Crystal record: Sb2Se (C2/m)

Sb2Se was modelled from Nb2Se (C2/m) by replacing Nb by Sb.

VASP relaxed the cell in PBEsol, with PBE PAW potentials (Se, Sb), a 450 eV cutoff, Gaussian smearing of 0.1 eV. A copy was also relaxed with the machine-learned potential MACE-MPA-0.

Computing times, on virtual CPUs of a shared Intel Xeon server
Method | k-points | One run
PBEsol (VASP) | 8×8×3 | 3.7 min on 2 CPUs
r2SCAN (VASP) | 8×8×3 | 6.2 min on 2 CPUs
OFR2 (VASP) | 8×8×3 | 7 min on 2 CPUs
HSE06 (VASP) | 5×5×2 | 20 min on 16 CPUs
MACE-MPA-0 | n/a | under 1 s on 1 CPU
One run is the wall time to compute the 12-atom cell from scratch, at fixed geometry with those k-points, plus any analysis of its bands, orbitals and charges, which differs between methods.

An atom moved by 1.6 Å as the cell relaxed, so its bonds may not be those that it was built with. The cell's proportions changed by 59% as it relaxed.

Formation energy (eV/atom): PBEsol gives 0.011, MACE-MPA-0 gives −0.049
Volume per atom (Å³): PBEsol gives 30.25, MACE-MPA-0 gives 34.72
Bulk modulus (GPa): MACE-MPA-0 gives 12

It has no band gap in PBEsol.

At 0 K, MACE-MPA-0 finds no imaginary vibration in a supercell of 24 atoms.

The crystal is monoclinic (C2/m). Its primitive cell in fractional coordinates:
a, b, c = 4.012, 7.197, 13.418 Å; α, β, γ = 77.76°, 90°, 106.19°
Se 0.8683 0.7367 0.152
Se 0.1317 0.2633 0.848
Se 0.5593 0.1185 0.1532
Se 0.4407 0.8815 0.8468
Sb 0.9046 0.8092 0.726
Sb 0.0954 0.1908 0.274
Sb 0.7378 0.4755 0.8992
Sb 0.2622 0.5245 0.1008
Sb 0.7271 0.4542 0.3821
Sb 0.2729 0.5458 0.6179
Sb 0.6302 0.2603 0.6022
Sb 0.3698 0.7397 0.3978